Relaxed structures: MoVS3Te

In MoVS3Te, every Mo atom was replaced by Nb, W or Re. Each began in the structure of MoVS3Te, and the atoms and the lattice relaxed within its symmetry.

MoVS3Te (P3m1), spin-polarized, relaxed in rVV10 (our DFT code):
{"group": "P3m1", "cell": {"a": 3.31, "c": 12.733}, "sites": [["Mo", "1c", "2/3", "1/3", 0.7402], ["S", "1a", 0, 0, 0.6187], ["S", "1a", 0, 0, 0.8618], ["S", "1c", "2/3", "1/3", 0.3818], ["Te", "1c", "2/3", "1/3", 0.1225], ["V", "1a", 0, 0, 0.275]]}

MoVS3Te (P3m1), spin-polarized, relaxed in optB88-vdW (VASP):
{"group": "P3m1", "cell": {"a": 3.286, "c": 12.75}, "sites": [["Mo", "1c", "2/3", "1/3", 0.7402], ["S", "1a", 0, 0, 0.6195], ["S", "1a", 0, 0, 0.861], ["S", "1c", "2/3", "1/3", 0.3812], ["Te", "1c", "2/3", "1/3", 0.1234], ["V", "1a", 0, 0, 0.2747]]}

MoVS3Te (P3m1), spin-polarized, relaxed in r2SCAN+D3(BJ) (our DFT code):
{"group": "P3m1", "cell": {"a": 3.261, "c": 12.634}, "sites": [["Mo", "1c", "2/3", "1/3", 0.7404], ["S", "1a", 0, 0, 0.6196], ["S", "1a", 0, 0, 0.8611], ["S", "1c", "2/3", "1/3", 0.3814], ["Te", "1c", "2/3", "1/3", 0.1235], ["V", "1a", 0, 0, 0.274]]}

MoVS3Te (P3m1), spin-polarized, relaxed in SCAN+rVV10 (VASP):
{"group": "P3m1", "cell": {"a": 3.254, "c": 12.771}, "sites": [["Mo", "1c", "2/3", "1/3", 0.738], ["S", "1a", 0, 0, 0.6182], ["S", "1a", 0, 0, 0.8576], ["S", "1c", "2/3", "1/3", 0.3824], ["Te", "1c", "2/3", "1/3", 0.1273], ["V", "1a", 0, 0, 0.2764]]}

MoVS3Te (P3m1), spin-polarized, relaxed in HSE06+D3(BJ) (our DFT code):
{"group": "P3m1", "cell": {"a": 3.2, "c": 12.172}, "sites": [["Mo", "1c", "2/3", "1/3", 0.7426], ["S", "1a", 0, 0, 0.6174], ["S", "1a", 0, 0, 0.8676], ["S", "1c", "2/3", "1/3", 0.384], ["Te", "1c", "2/3", "1/3", 0.1169], ["V", "1a", 0, 0, 0.2715]]}

MoVS3Te (P3m1), spin-polarized, relaxed in LDA (SIESTA):
{"group": "P3m1", "cell": {"a": 3.215, "c": 12.201}, "sites": [["Mo", "1c", "2/3", "1/3", 0.7412], ["S", "1a", 0, 0, 0.6155], ["S", "1a", 0, 0, 0.867], ["S", "1c", "2/3", "1/3", 0.3851], ["Te", "1c", "2/3", "1/3", 0.1165], ["V", "1a", 0, 0, 0.2747]]}

NbVS3Te (P3m1), spin-polarized, relaxed in rVV10 (our DFT code):
{"group": "P3m1", "cell": {"a": 3.404, "c": 12.526}, "sites": [["Nb", "1c", "2/3", "1/3", 0.7406], ["S", "1a", 0, 0, 0.6162], ["S", "1a", 0, 0, 0.8657], ["S", "1c", "2/3", "1/3", 0.3799], ["Te", "1c", "2/3", "1/3", 0.1217], ["V", "1a", 0, 0, 0.2758]]}

NbVS3Te (P3m1), spin-polarized, relaxed in SCAN+rVV10 (VASP):
{"group": "P3m1", "cell": {"a": 3.349, "c": 12.538}, "sites": [["Nb", "1c", "2/3", "1/3", 0.7426], ["S", "1a", 0, 0, 0.6195], ["S", "1a", 0, 0, 0.8661], ["S", "1c", "2/3", "1/3", 0.3768], ["Te", "1c", "2/3", "1/3", 0.1223], ["V", "1a", 0, 0, 0.2727]]}

NbVS3Te (P3m1), spin-polarized, relaxed in HSE06+D3(BJ) (our DFT code):
{"group": "P3m1", "cell": {"a": 3.296, "c": 12.03}, "sites": [["Nb", "1c", "2/3", "1/3", 0.7422], ["S", "1a", 0, 0, 0.6139], ["S", "1a", 0, 0, 0.8713], ["S", "1c", "2/3", "1/3", 0.3822], ["Te", "1c", "2/3", "1/3", 0.1177], ["V", "1a", 0, 0, 0.2727]]}

WVS3Te (P3m1), spin-polarized, relaxed in rVV10 (our DFT code):
{"group": "P3m1", "cell": {"a": 3.305, "c": 12.787}, "sites": [["S", "1a", 0, 0, 0.6184], ["S", "1a", 0, 0, 0.8616], ["S", "1c", "2/3", "1/3", 0.3817], ["Te", "1c", "2/3", "1/3", 0.1232], ["V", "1a", 0, 0, 0.2752], ["W", "1c", "2/3", "1/3", 0.74]]}

WVS3Te (P3m1), spin-polarized, relaxed in SCAN+rVV10 (VASP):
{"group": "P3m1", "cell": {"a": 3.246, "c": 12.792}, "sites": [["S", "1a", 0, 0, 0.6211], ["S", "1a", 0, 0, 0.8606], ["S", "1c", "2/3", "1/3", 0.3798], ["Te", "1c", "2/3", "1/3", 0.1246], ["V", "1a", 0, 0, 0.2731], ["W", "1c", "2/3", "1/3", 0.7408]]}

WVS3Te (P3m1), spin-polarized, relaxed in HSE06+D3(BJ) (our DFT code):
{"group": "P3m1", "cell": {"a": 3.2, "c": 12.206}, "sites": [["S", "1a", 0, 0, 0.6165], ["S", "1a", 0, 0, 0.8679], ["S", "1c", "2/3", "1/3", 0.3839], ["Te", "1c", "2/3", "1/3", 0.1178], ["V", "1a", 0, 0, 0.2718], ["W", "1c", "2/3", "1/3", 0.7422]]}

ReVS3Te (P3m1), spin-polarized, unstable to distortion according to a learned potential, relaxed in rVV10 (our DFT code):
{"group": "P3m1", "cell": {"a": 3.366, "c": 12.431}, "sites": [["Re", "1c", "2/3", "1/3", 0.7398], ["S", "1a", 0, 0, 0.6222], ["S", "1a", 0, 0, 0.857], ["S", "1c", "2/3", "1/3", 0.3838], ["Te", "1c", "2/3", "1/3", 0.1217], ["V", "1a", 0, 0, 0.2755]]}

ReVS3Te (P3m1), spin-polarized, unstable to distortion according to a learned potential, relaxed in optB88-vdW (VASP):
{"group": "P3m1", "cell": {"a": 3.346, "c": 12.442}, "sites": [["Re", "1c", "2/3", "1/3", 0.7399], ["S", "1a", 0, 0, 0.6228], ["S", "1a", 0, 0, 0.8566], ["S", "1c", "2/3", "1/3", 0.383], ["Te", "1c", "2/3", "1/3", 0.1226], ["V", "1a", 0, 0, 0.2752]]}

ReVS3Te (P3m1), spin-polarized, unstable to distortion according to a learned potential, relaxed in r2SCAN+D3(BJ) (our DFT code):
{"group": "P3m1", "cell": {"a": 3.315, "c": 12.407}, "sites": [["Re", "1c", "2/3", "1/3", 0.7401], ["S", "1a", 0, 0, 0.6242], ["S", "1a", 0, 0, 0.8554], ["S", "1c", "2/3", "1/3", 0.383], ["Te", "1c", "2/3", "1/3", 0.1231], ["V", "1a", 0, 0, 0.2742]]}

ReVS3Te (P3m1), spin-polarized, unstable to distortion according to a learned potential, relaxed in SCAN+rVV10 (VASP):
{"group": "P3m1", "cell": {"a": 3.309, "c": 12.46}, "sites": [["Re", "1c", "2/3", "1/3", 0.7416], ["S", "1a", 0, 0, 0.6269], ["S", "1a", 0, 0, 0.8559], ["S", "1c", "2/3", "1/3", 0.381], ["Te", "1c", "2/3", "1/3", 0.1223], ["V", "1a", 0, 0, 0.2723]]}

ReVS3Te (P3m1), spin-polarized, unstable to distortion according to a learned potential, relaxed in LDA (SIESTA):
{"group": "P3m1", "cell": {"a": 3.26, "c": 11.839}, "sites": [["Re", "1c", "2/3", "1/3", 0.7413], ["S", "1a", 0, 0, 0.6174], ["S", "1a", 0, 0, 0.865], ["S", "1c", "2/3", "1/3", 0.3871], ["Te", "1c", "2/3", "1/3", 0.1146], ["V", "1a", 0, 0, 0.2747]]}
